Monoclinic CaBAs from first principles

The starting structure is that of CaC2 (C2/m), with C replaced by equal parts of B and As in one ordered arrangement.

Structure relaxed by r2SCAN in the program VASP. Relaxed separately: PBEsol (GPAW).

Computing times, on virtual CPUs of a shared Intel Xeon server
Method | k-points | One run
r2SCAN (VASP) | 12×12×5 | not given
r2SCAN (GPAW) | 12×12×5 | 5.3 min on 8 CPUs
PBEsol (GPAW) | 12×12×5 | 2.1 min on 4 CPUs
r2SCAN+D4 (VASP) | 12×12×5 | not given
One run is the wall time to compute the 6-atom cell from scratch, at fixed geometry with those k-points, plus any analysis of its bands, orbitals and charges, which differs between methods.

The density of states is a broadened average over interpolated bands, and can be 20% or more from the value at the Fermi level itself.

Monoclinic, C2/m (No. 12), with a = 8.369 Å, b = 3.609 Å, c = 9.052 Å, β = 109.2°
B 4i (0.089, 0, 0.564)
Ca 4i (0.166, 0, 0.291)
As 4i (0.358, 0, 0.041)

Formation energy (eV/atom): r2SCAN gives 0.152, PBEsol gives 0.248
Volume per atom (Å³): r2SCAN gives 21.51, PBEsol gives 20.55
Density of states at E_F (states/eV per atom): r2SCAN gives 0.71, PBEsol gives 0.72

It has no band gap in r2SCAN. The machine-learned potential PET-MAD-S 1.6 has no result, as it relaxes the parent to another structure.

In r2SCAN it is unstable against its elements.